Relaxed structures: Al2PSb

Hydrostatic pressure was applied to Al2PSb. The atoms and the lattice relaxed at each pressure.

Al2PSb (R3m), relaxed in LDA (VASP):
{"group": "R3m", "cell": {"a": 4.086, "c": 40.234}, "sites": [["Al", "3a", 0, 0, 0.2499], ["Al", "3a", 0, 0, 0.5076], ["Al", "3a", 0, 0, 0.7497], ["Al", "3a", 0, 0, 0.992], ["P", "3a", 0, 0, 0.1911], ["P", "3a", 0, 0, 0.9334], ["Sb", "3a", 0, 0, 0.442], ["Sb", "3a", 0, 0, 0.6844]]}

Al2PSb (R3m), at 1 GPa, relaxed in PBEsol (Quantum ESPRESSO):
{"group": "R3m", "cell": {"a": 4.082, "c": 40.203}, "sites": [["Al", "3a", 0, 0, 0.008], ["Al", "3a", 0, 0, 0.2503], ["Al", "3a", 0, 0, 0.4924], ["Al", "3a", 0, 0, 0.7501], ["P", "3a", 0, 0, 0.0667], ["P", "3a", 0, 0, 0.8089], ["Sb", "3a", 0, 0, 0.3156], ["Sb", "3a", 0, 0, 0.558]]}

Al2PSb (R3m), at 1 GPa, relaxed in LDA (VASP):
{"group": "R3m", "cell": {"a": 4.066, "c": 40.057}, "sites": [["Al", "3a", 0, 0, 0.0081], ["Al", "3a", 0, 0, 0.2503], ["Al", "3a", 0, 0, 0.4923], ["Al", "3a", 0, 0, 0.7501], ["P", "3a", 0, 0, 0.0667], ["P", "3a", 0, 0, 0.8089], ["Sb", "3a", 0, 0, 0.3156], ["Sb", "3a", 0, 0, 0.5579]]}

Al2PSb (R3m), at 2 GPa, relaxed in PBEsol (Quantum ESPRESSO):
{"group": "R3m", "cell": {"a": 4.062, "c": 40.031}, "sites": [["Al", "3a", 0, 0, 0.0081], ["Al", "3a", 0, 0, 0.2503], ["Al", "3a", 0, 0, 0.4923], ["Al", "3a", 0, 0, 0.7501], ["P", "3a", 0, 0, 0.0668], ["P", "3a", 0, 0, 0.809], ["Sb", "3a", 0, 0, 0.3155], ["Sb", "3a", 0, 0, 0.5579]]}

Al2PSb (R3m), at 2 GPa, relaxed in LDA (VASP):
{"group": "R3m", "cell": {"a": 4.047, "c": 39.892}, "sites": [["Al", "3a", 0, 0, 0.0082], ["Al", "3a", 0, 0, 0.2503], ["Al", "3a", 0, 0, 0.4923], ["Al", "3a", 0, 0, 0.7501], ["P", "3a", 0, 0, 0.0668], ["P", "3a", 0, 0, 0.8089], ["Sb", "3a", 0, 0, 0.3156], ["Sb", "3a", 0, 0, 0.5578]]}

Al2PSb (R3m), at 4 GPa, relaxed in PBEsol (Quantum ESPRESSO):
{"group": "R3m", "cell": {"a": 4.027, "c": 39.714}, "sites": [["Al", "3a", 0, 0, 0.0082], ["Al", "3a", 0, 0, 0.2503], ["Al", "3a", 0, 0, 0.4922], ["Al", "3a", 0, 0, 0.7501], ["P", "3a", 0, 0, 0.067], ["P", "3a", 0, 0, 0.809], ["Sb", "3a", 0, 0, 0.3155], ["Sb", "3a", 0, 0, 0.5577]]}

Al2PSb (R3m), at 4 GPa, relaxed in LDA (VASP):
{"group": "R3m", "cell": {"a": 4.012, "c": 39.587}, "sites": [["Al", "3a", 0, 0, 0.0083], ["Al", "3a", 0, 0, 0.2503], ["Al", "3a", 0, 0, 0.4921], ["Al", "3a", 0, 0, 0.7501], ["P", "3a", 0, 0, 0.067], ["P", "3a", 0, 0, 0.809], ["Sb", "3a", 0, 0, 0.3155], ["Sb", "3a", 0, 0, 0.5576]]}
